Relaxed structures: Mg2PN3

In Mg2PN3, one N atom in 18 (next to 2 P) was replaced by As or Se. All runs used one cell of 36 atoms, in which the atoms and the lattice relaxed.

Mg2PN3 (Cmc21), relaxed in r2SCAN+D3(BJ)-ATM:
{"group": "Cmc2_1", "cell": {"a": 9.701, "b": 5.641, "c": 4.686}, "sites": [["Mg", "8b", 0.1634, 0.3338, 0.498], ["N", "4a", 0, 0.1101, 0.3767], ["N", "8b", 0.1407, 0.3034, 0.9497], ["P", "4a", 0, 0.1622, 0.0215]]}

As substituting for N (next to 2 P) in Mg2PN3 (Cmc21), 1 in 18, relaxed in HSE06:
36
Lattice="-4.8361 2.8925 -4.9951 4.8361 2.8925 -4.9951 0 -5.6595 -4.9197" pbc="T T T"
Mg -1.651 -0.837 -12.452
Mg 1.651 -0.837 -12.452
P 0 2.091 -12.525
N 0 3.605 -11.742
P 0 -1.672 -10.172
Mg -1.59 1.06 -10.025
Mg 1.59 1.06 -10.025
P 0 3.86 -10.02
Mg -3.229 -1.855 -9.827
Mg 3.229 -1.855 -9.827
N -1.356 -0.923 -9.736
N 1.356 -0.923 -9.736
N 0 2.309 -9.325
Mg -1.528 -0.893 -7.632
Mg 1.528 -0.893 -7.632
Mg -3.271 2.037 -7.557
P 0 2.016 -7.624
Mg 3.271 2.037 -7.557
N -1.367 1.188 -7.308
N 1.367 1.188 -7.308
P 0 -3.78 -7.168
N -3.455 -1.616 -7.195
N 3.455 -1.616 -7.195
N 0 3.599 -6.926
N 0 -2.164 -6.652
Mg -1.84 0.777 -5.315
Mg 1.84 0.777 -5.315
P 0 -1.866 -4.972
N -1.373 -1.093 -4.631
N 1.373 -1.093 -4.631
N -3.482 1.74 -4.636
N 3.482 1.74 -4.636
As 0 2.009 -4.415
N 0 -3.391 -4.208
N -1.37 1.104 -1.922
N 1.37 1.104 -1.922

As substituting for N (next to 2 P) in Mg2PN3 (Cmc21), 1 in 18, relaxed in PBEsol:
36
Lattice="-4.8475 2.9008 -5.0038 4.8475 2.9008 -5.0038 0 -5.6764 -4.9286" pbc="T T T"
Mg -1.655 -0.84 -12.469
Mg 1.655 -0.84 -12.469
P 0 2.096 -12.546
N 0 3.623 -11.766
P 0 -1.68 -10.187
Mg -1.591 1.064 -10.04
Mg 1.591 1.064 -10.04
P 0 3.877 -10.035
Mg -3.239 -1.859 -9.839
Mg 3.239 -1.859 -9.839
N -1.365 -0.925 -9.753
N 1.365 -0.925 -9.753
N 0 2.314 -9.347
Mg -1.528 -0.902 -7.643
Mg 1.528 -0.902 -7.643
Mg -3.28 2.044 -7.571
P 0 2.019 -7.636
Mg 3.28 2.044 -7.571
N -1.375 1.186 -7.325
N 1.375 1.186 -7.325
P 0 -3.795 -7.184
N -3.459 -1.624 -7.205
N 3.459 -1.624 -7.205
N 0 3.612 -6.944
N 0 -2.167 -6.672
Mg -1.85 0.779 -5.326
Mg 1.85 0.779 -5.326
P 0 -1.869 -4.983
N -1.381 -1.092 -4.64
N 1.381 -1.092 -4.64
N -3.486 1.752 -4.639
N 3.486 1.752 -4.639
As 0 2.006 -4.43
N 0 -3.404 -4.221
N -1.378 1.104 -1.923
N 1.378 1.104 -1.923

As substituting for N (next to 2 P) in Mg2PN3 (Cmc21), 1 in 18, relaxed in r2SCAN:
36
Lattice="-4.8408 2.8955 -5.0034 4.8408 2.8955 -5.0034 0 -5.6667 -4.9286" pbc="T T T"
Mg -1.652 -0.841 -12.47
Mg 1.652 -0.841 -12.47
P 0 2.09 -12.547
N 0 3.613 -11.766
P 0 -1.672 -10.187
Mg -1.591 1.063 -10.043
Mg 1.591 1.063 -10.043
P 0 3.867 -10.035
Mg -3.234 -1.857 -9.841
Mg 3.234 -1.857 -9.841
N -1.36 -0.922 -9.752
N 1.36 -0.922 -9.752
N 0 2.307 -9.345
Mg -1.529 -0.897 -7.643
Mg 1.529 -0.897 -7.643
Mg -3.274 2.036 -7.57
P 0 2.014 -7.638
Mg 3.274 2.036 -7.57
N -1.37 1.186 -7.32
N 1.37 1.186 -7.32
P 0 -3.79 -7.183
N -3.456 -1.621 -7.208
N 3.456 -1.621 -7.208
N 0 3.606 -6.941
N 0 -2.166 -6.668
Mg -1.839 0.782 -5.322
Mg 1.839 0.782 -5.322
P 0 -1.866 -4.983
N -1.376 -1.092 -4.64
N 1.376 -1.092 -4.64
N -3.483 1.743 -4.641
N 3.483 1.743 -4.641
As 0 2.012 -4.423
N 0 -3.399 -4.219
N -1.373 1.101 -1.923
N 1.373 1.101 -1.923

As substituting for N (next to 2 P) in Mg2PN3 (Cmc21), 1 in 18, relaxed in r2SCAN+D3(BJ)-ATM:
36
Lattice="-4.8283 2.8877 -4.9834 4.8283 2.8877 -4.9834 0 -5.6519 -4.9093" pbc="T T T"
P 0 2.084 -12.498
Mg -1.648 -0.839 -12.415
Mg 1.648 -0.839 -12.415
N 0 3.606 -11.722
P 0 -1.669 -10.147
Mg -1.587 1.06 -9.999
Mg 1.587 1.06 -9.999
P 0 3.86 -9.996
Mg -3.225 -1.852 -9.797
Mg 3.225 -1.852 -9.797
N -1.358 -0.919 -9.714
N 1.358 -0.919 -9.714
N 0 2.301 -9.313
Mg -1.524 -0.897 -7.611
Mg 1.524 -0.897 -7.611
P 0 2.008 -7.61
Mg -3.266 2.031 -7.539
Mg 3.266 2.031 -7.539
N -1.369 1.18 -7.295
N 1.369 1.18 -7.295
P 0 -3.783 -7.156
N -3.445 -1.618 -7.179
N 3.445 -1.618 -7.179
N 0 3.595 -6.916
N 0 -2.159 -6.647
Mg -1.838 0.779 -5.302
Mg 1.838 0.779 -5.302
P 0 -1.86 -4.965
N -1.374 -1.087 -4.623
N 1.374 -1.087 -4.623
N -3.473 1.741 -4.62
N 3.473 1.741 -4.62
As 0 2.003 -4.409
N 0 -3.391 -4.206
N -1.371 1.097 -1.914
N 1.371 1.097 -1.914

Se substituting for N (next to 2 P) in Mg2PN3 (Cmc21), 1 in 18, spin-polarized, relaxed in HSE06:
36
Lattice="-4.8142 2.9362 -5.1132 4.8142 2.9362 -5.1132 0 -5.5666 -4.9321" pbc="T T T"
P 0 2.218 -12.77
Mg -1.677 -0.683 -12.704
Mg 1.677 -0.683 -12.704
N 0 3.703 -11.959
P 0 -1.432 -10.477
Mg -1.608 1.209 -10.291
Mg 1.608 1.209 -10.291
P 0 3.932 -10.229
Mg -3.195 -1.742 -9.957
Mg 3.195 -1.742 -9.957
N -1.357 -0.753 -9.952
N 1.357 -0.753 -9.952
N 0 2.373 -9.51
Mg -1.493 -0.809 -7.81
Mg 1.493 -0.809 -7.81
P 0 2.096 -7.793
Mg -3.241 2.054 -7.678
Mg 3.241 2.054 -7.678
N -1.339 1.268 -7.386
N 1.339 1.268 -7.386
N -3.424 -1.524 -7.334
N 3.424 -1.524 -7.334
N 0 3.719 -7.195
P 0 -3.772 -7.109
N 0 -2.133 -6.648
Mg -1.729 0.871 -5.372
Mg 1.729 0.871 -5.372
P 0 -1.797 -4.991
N -3.446 1.759 -4.746
N 3.446 1.759 -4.746
N -1.361 -1.002 -4.644
N 1.361 -1.002 -4.644
Se 0 2.265 -4.338
N 0 -3.325 -4.213
N -1.391 1.055 -1.923
N 1.391 1.055 -1.923

Se substituting for N (next to 2 P) in Mg2PN3 (Cmc21), 1 in 18, spin-polarized, relaxed in PBEsol:
36
Lattice="-4.8297 2.941 -5.1119 4.8297 2.941 -5.1119 0 -5.591 -4.9396" pbc="T T T"
P 0 2.211 -12.769
Mg -1.682 -0.696 -12.708
Mg 1.682 -0.696 -12.708
N 0 3.711 -11.967
P 0 -1.43 -10.483
Mg -1.61 1.203 -10.289
Mg 1.61 1.203 -10.289
P 0 3.938 -10.229
Mg -3.208 -1.757 -9.958
Mg 3.208 -1.757 -9.958
N -1.37 -0.765 -9.949
N 1.37 -0.765 -9.949
N 0 2.369 -9.514
Mg -1.497 -0.828 -7.805
Mg 1.497 -0.828 -7.805
P 0 2.087 -7.79
Mg -3.254 2.051 -7.677
Mg 3.254 2.051 -7.677
N -1.349 1.256 -7.389
N 1.349 1.256 -7.389
N -3.432 -1.54 -7.333
N 3.432 -1.54 -7.333
N 0 3.723 -7.194
P 0 -3.79 -7.119
N 0 -2.141 -6.665
Mg -1.739 0.867 -5.371
Mg 1.739 0.867 -5.371
P 0 -1.808 -4.998
N -3.454 1.766 -4.747
N 3.454 1.766 -4.747
N -1.369 -1.01 -4.647
N 1.369 -1.01 -4.647
Se 0 2.264 -4.355
N 0 -3.347 -4.226
N -1.4 1.056 -1.929
N 1.4 1.056 -1.929

Se substituting for N (next to 2 P) in Mg2PN3 (Cmc21), 1 in 18, spin-polarized, relaxed in r2SCAN:
36
Lattice="-4.8188 2.9396 -5.1239 4.8188 2.9396 -5.1239 0 -5.5722 -4.9419" pbc="T T T"
P 0 2.22 -12.797
Mg -1.677 -0.685 -12.729
Mg 1.677 -0.685 -12.729
N 0 3.712 -11.989
P 0 -1.424 -10.499
Mg -1.609 1.213 -10.313
Mg 1.609 1.213 -10.313
P 0 3.94 -10.249
Mg -3.2 -1.74 -9.975
Mg 3.2 -1.74 -9.975
N -1.361 -0.75 -9.966
N 1.361 -0.75 -9.966
N 0 2.372 -9.532
Mg -1.494 -0.812 -7.822
Mg 1.494 -0.812 -7.822
P 0 2.094 -7.809
Mg -3.244 2.054 -7.696
Mg 3.244 2.054 -7.696
N -1.342 1.267 -7.4
N 1.342 1.267 -7.4
N -3.425 -1.528 -7.349
N 3.425 -1.528 -7.349
N 0 3.73 -7.214
P 0 -3.784 -7.127
N 0 -2.132 -6.667
Mg -1.731 0.876 -5.382
Mg 1.731 0.876 -5.382
P 0 -1.796 -5.005
N -3.448 1.763 -4.754
N 3.448 1.763 -4.754
N -1.364 -1.001 -4.655
N 1.364 -1.001 -4.655
Se 0 2.263 -4.352
N 0 -3.332 -4.225
N -1.396 1.052 -1.924
N 1.396 1.052 -1.924

Se substituting for N (next to 2 P) in Mg2PN3 (Cmc21), 1 in 18, spin-polarized, relaxed in r2SCAN+D3(BJ)-ATM:
36
Lattice="-4.8059 2.9316 -5.1056 4.8059 2.9316 -5.1056 0 -5.5566 -4.924" pbc="T T T"
P 0 2.213 -12.752
Mg -1.675 -0.683 -12.681
Mg 1.675 -0.683 -12.681
N 0 3.705 -11.948
P 0 -1.42 -10.462
Mg -1.605 1.21 -10.276
Mg 1.605 1.21 -10.276
P 0 3.931 -10.213
Mg -3.191 -1.735 -9.934
Mg 3.191 -1.735 -9.934
N -1.36 -0.747 -9.93
N 1.36 -0.747 -9.93
N 0 2.364 -9.502
Mg -1.487 -0.812 -7.793
Mg 1.487 -0.812 -7.793
P 0 2.088 -7.783
Mg -3.236 2.048 -7.667
Mg 3.236 2.048 -7.667
N -1.34 1.261 -7.374
N 1.34 1.261 -7.374
N -3.413 -1.525 -7.323
N 3.413 -1.525 -7.323
N 0 3.721 -7.193
P 0 -3.775 -7.102
N 0 -2.122 -6.648
Mg -1.728 0.873 -5.364
Mg 1.728 0.873 -5.364
P 0 -1.789 -4.988
N -3.437 1.761 -4.736
N 3.437 1.761 -4.736
N -1.362 -0.996 -4.637
N 1.362 -0.996 -4.637
Se 0 2.255 -4.339
N 0 -3.323 -4.213
N -1.394 1.048 -1.915
N 1.394 1.048 -1.915
